Relaxed structures from a DFT study of As on Pb's site in PbTiO3 (P4mm)

They can include metastable forms and reference structures, such as a clean host or a free molecule. Learned potentials proposed many of the starting structures, and made any amorphous part.

A periodic cell (AsO36Pb11Ti12, charge +1), relaxed in DD-RSH-CAM:
60
Lattice="7.6846 -3.8423 4.4826 3.8423 7.6846 -4.4826 -3.8423 7.6846 4.4826" pbc="T T T"
As 3.84 7.684 -3.688
O 3.84 5.946 -2.869
Ti 5.822 5.715 -2.372
O 1.91 5.738 -0.662
O 5.779 5.742 -0.665
O 1.913 9.633 -0.662
O 1.994 1.969 -0.614
Pb -0.024 3.85 0.084
Pb 7.701 3.838 0.08
Pb 3.857 3.859 0.096
Pb -0.021 7.686 0.144
Pb 7.665 7.726 0.125
Pb -0.014 11.524 0.085
Pb 3.882 11.517 0.127
Pb 3.848 7.7 0.154
O 1.736 -0.002 1.614
O -0.003 1.735 1.614
O 5.736 3.829 1.642
O 9.785 3.843 1.61
O 5.79 0.014 1.651
O 3.822 1.867 1.679
O 7.705 1.973 1.68
O 1.865 3.822 1.683
O 3.826 5.747 1.662
O 7.699 5.705 1.682
O -0.002 5.772 1.658
O 1.923 7.687 1.675
O 5.759 7.672 1.667
O 0.002 9.597 1.657
O 3.834 9.618 1.67
O 1.872 11.549 1.685
Ti 5.761 1.919 2.115
Ti 9.554 1.866 2.116
Ti 1.973 1.975 2.105
Ti 5.741 5.747 2.117
Ti 1.905 5.771 2.119
Ti 9.55 5.818 2.117
Ti 1.912 9.597 2.124
Ti 5.772 9.614 2.173
O 1.935 1.929 3.812
O 5.768 1.905 3.821
O 1.912 5.784 3.828
O 5.754 5.762 3.822
O 1.915 9.603 3.834
O 5.727 -1.848 3.864
O -1.847 5.717 3.871
O 5.714 9.554 3.863
Pb 3.826 7.648 4.586
Pb 0.009 7.673 4.558
Pb 3.852 3.85 4.684
O 5.808 -0.019 6.166
O 3.851 1.895 6.185
O 5.773 3.843 6.19
O 1.91 3.858 6.188
O -0.012 5.819 6.172
O 3.86 5.793 6.184
O 5.818 7.707 6.166
Ti 5.771 1.937 6.661
Ti 1.95 5.779 6.655
Ti 5.775 5.751 6.66

A periodic cell (AsO36Pb11Ti12, net moment 1 μB), relaxed in DD-RSH-CAM:
60
Lattice="7.6846 -3.8423 4.4826 3.8423 7.6846 -4.4826 -3.8423 7.6846 4.4826" pbc="T T T"
O 3.849 5.682 -2.652
Ti 1.981 5.804 -2.288
Ti 1.983 9.56 -2.315
Ti 5.728 5.794 -2.24
O 1.933 5.754 -0.577
O 1.938 9.612 -0.605
O 5.771 5.708 -0.532
Pb 0.1 7.703 0.032
Pb 7.673 7.611 0.122
Pb -0.003 3.786 0.189
Pb 7.782 3.824 0.206
Pb 3.899 3.861 0.231
Pb 3.847 7.685 0.163
Pb 3.822 11.507 0.167
Pb -0.025 11.588 0.193
O -0.027 5.782 1.639
O 5.762 0 1.709
O 3.861 1.937 1.733
O 7.683 1.886 1.706
O 1.929 3.83 1.673
O 3.859 5.745 1.702
O 7.695 5.786 1.695
O 1.926 7.689 1.654
O 5.761 7.682 1.678
O -0.03 9.59 1.663
O 3.833 9.615 1.665
O 1.922 11.538 1.682
O 0.008 1.988 1.791
O 5.783 3.839 1.759
O 9.521 3.835 1.846
O 2.02 -0.004 1.9
Ti 1.898 5.763 2.099
Ti 1.906 9.623 2.125
Ti 5.763 9.611 2.105
Ti 1.875 1.873 2.22
Ti 5.781 1.917 2.208
Ti 5.798 5.785 2.173
O -2.162 6.29 3.65
O -2.168 9.08 3.671
O 5.761 -1.908 3.847
O 1.881 5.773 3.803
O 1.92 9.6 3.829
O 5.771 9.567 3.805
O 5.797 1.866 3.926
O 1.867 1.966 3.928
O 5.801 5.841 3.893
As -3.322 7.677 4
Pb 3.711 3.864 4.472
Pb 3.826 7.755 4.613
Pb 0.07 7.691 4.716
O 5.748 3.854 5.842
O 3.825 1.935 6.021
O 3.816 5.755 6.03
O 1.883 3.847 6.099
O 5.754 0.057 6.174
O -0.006 5.748 6.179
O 5.749 7.632 6.18
Ti 5.717 1.979 6.351
Ti 5.715 5.707 6.379
Ti 1.905 5.742 6.63

A periodic cell (AsO36Pb11Ti12, charge -1), relaxed in DD-RSH-CAM:
60
Lattice="7.6846 -3.8423 4.4826 3.8423 7.6846 -4.4826 -3.8423 7.6846 4.4826" pbc="T T T"
O 3.87 5.628 -2.636
Ti 5.757 5.782 -2.309
O 2.111 9.603 -0.836
O 5.826 5.698 -0.597
O 1.902 5.822 -0.627
O 2.154 1.55 -0.376
As 0.489 0.759 -0.204
Pb -0.006 4.023 0.037
Pb 7.758 3.787 0.099
Pb 3.931 3.87 0.105
Pb 7.694 7.668 0.081
Pb 3.849 7.754 0.119
Pb 3.826 11.479 0.134
Pb -0.019 7.787 0.183
Pb -0.022 11.523 0.273
O 0.103 1.813 1.257
O 1.907 3.841 1.575
O 5.825 3.845 1.636
O 3.87 5.731 1.614
O 0.002 5.82 1.603
O 7.724 5.792 1.645
O 1.972 7.698 1.649
O 5.78 7.677 1.634
O 5.76 -0.019 1.737
O 7.712 1.88 1.659
O 3.913 1.985 1.726
O 9.564 3.812 1.688
O 3.88 9.58 1.695
O 1.972 11.481 1.682
O 0.039 9.576 1.758
O 2.13 -0.046 1.885
Ti 9.623 5.703 1.95
Ti 1.946 5.744 2.041
Ti 2.057 1.894 2.055
Ti 5.829 1.919 2.119
Ti 9.665 1.967 2.141
Ti 5.79 5.768 2.077
Ti 1.917 9.598 2.194
Ti 5.806 9.584 2.189
O 1.927 5.706 3.739
O 5.856 1.947 3.835
O 1.879 1.985 3.751
O -1.811 5.656 3.814
O 5.766 5.768 3.78
O 5.651 -1.912 3.911
O 5.776 9.483 3.887
O 1.94 9.592 3.908
Pb 3.797 3.828 4.582
Pb 0.081 7.567 4.624
Pb 3.871 7.678 4.593
O 3.74 5.779 5.915
O 5.858 0.002 6.057
O 3.865 1.864 6.161
O 1.983 3.808 6.216
O 5.696 3.875 6.182
O 0.063 5.671 6.161
O 5.698 7.597 6.291
Ti 5.76 1.88 6.608
Ti 1.907 5.72 6.672
Ti 5.52 5.708 6.734

A periodic cell (AsO36Pb11Ti12, net moment 1 μB), relaxed in DD-RSH-CAM:
60
Lattice="7.6846 -3.8423 4.4826 3.8423 7.6846 -4.4826 -3.8423 7.6846 4.4826" pbc="T T T"
As 3.835 7.677 -3.689
O 3.818 5.925 -2.88
Ti 5.822 5.708 -2.378
O 1.874 5.742 -0.669
O 5.796 5.751 -0.671
O 1.902 9.629 -0.667
O 1.993 1.972 -0.629
Pb 3.812 3.819 0.148
Pb 7.694 3.838 0.067
Pb 0.013 3.855 0.119
Pb -0.022 7.682 0.136
Pb 7.654 7.748 0.103
Pb -0.018 11.527 0.075
Pb 3.906 11.5 0.11
Pb 3.866 7.707 0.151
O 1.716 -0.045 1.613
O 5.807 0.002 1.646
O -0.046 1.709 1.618
O 3.901 1.9 1.649
O 7.707 1.959 1.643
O 5.774 3.847 1.645
O 9.758 3.823 1.593
O 1.917 7.697 1.649
O -0.005 9.599 1.643
O 1.897 3.906 1.656
O 7.705 5.716 1.663
O -0.011 5.795 1.658
O 3.847 5.78 1.674
O 5.777 7.666 1.654
O 3.82 9.617 1.658
O 1.868 11.543 1.671
Ti 5.75 1.923 2.109
Ti 9.545 1.863 2.108
Ti 5.751 5.746 2.111
Ti 1.913 5.759 2.119
Ti 9.548 5.819 2.108
Ti 1.904 9.593 2.107
Ti 5.771 9.61 2.112
Ti 1.929 1.931 2.216
O 5.769 1.907 3.823
O 1.914 5.779 3.835
O 5.774 5.772 3.819
O 5.711 9.543 3.806
O 1.924 9.585 3.817
O 5.728 -1.855 3.856
O -1.857 5.717 3.868
O 1.931 1.929 4.009
Pb 3.825 7.646 4.572
Pb 0.006 7.704 4.595
Pb 3.831 3.826 4.659
O 5.806 7.699 6.149
O 5.817 -0.014 6.176
O 3.865 1.901 6.175
O 5.769 3.847 6.183
O 1.908 3.868 6.175
O -0.011 5.817 6.173
O 3.862 5.785 6.175
Ti 5.769 5.748 6.644
Ti 1.954 5.784 6.649
Ti 5.775 1.941 6.66

A periodic cell (AsO36Pb11Ti12, charge -1, net moment 2 μB), relaxed in HSE06:
60
Lattice="7.6846 -3.8423 4.4826 3.8423 7.6846 -4.4826 -3.8423 7.6846 4.4826" pbc="T T T"
O 3.905 5.677 -2.695
Ti 5.781 5.792 -2.327
O 1.942 5.767 -0.655
O 2.075 9.585 -0.739
O 5.835 5.71 -0.599
O 1.761 1.611 -0.548
As 0.32 0.627 -0.06
Pb 0.021 3.96 0.015
Pb 7.75 3.801 0.107
Pb 3.938 3.885 0.101
Pb 0.081 7.705 0.097
Pb 3.889 7.706 0.134
Pb 7.691 7.651 0.103
Pb 3.863 11.521 0.11
Pb 0.077 11.602 0.155
O 0.07 1.715 1.421
O 1.887 3.817 1.599
O 0.043 5.772 1.573
O 1.995 7.662 1.649
O 5.715 0.001 1.68
O 7.693 1.866 1.668
O 3.883 1.987 1.653
O 9.551 3.82 1.683
O 5.813 3.852 1.682
O 3.88 5.696 1.664
O 7.697 5.788 1.731
O 5.758 7.653 1.717
O 0.14 9.581 1.654
O 3.894 9.568 1.669
O 2.001 11.509 1.663
O 2.125 -0.016 1.844
Ti 9.605 5.716 2.036
Ti 2.034 1.916 2.1
Ti 5.807 1.913 2.119
Ti 9.695 1.955 2.093
Ti 1.948 5.738 2.084
Ti 5.792 5.761 2.19
Ti 1.969 9.608 2.156
Ti 5.799 9.593 2.205
O 5.814 1.881 3.843
O 1.933 1.97 3.813
O -1.791 5.701 3.806
O 1.905 5.718 3.794
O 5.559 -1.822 3.908
O 5.781 5.748 3.928
O 5.751 9.547 3.914
O 1.966 9.62 3.885
Pb -0.008 7.63 4.587
Pb 3.832 7.679 4.615
Pb 3.793 3.841 4.65
O 5.872 -0.029 6.09
O 5.788 3.788 6.082
O 0.034 5.713 6.089
O 3.74 5.778 6.133
O 5.783 7.681 6.137
O 3.864 1.871 6.191
O 1.926 3.808 6.215
Ti 5.784 5.738 6.41
Ti 5.788 1.894 6.58
Ti 1.891 5.752 6.67
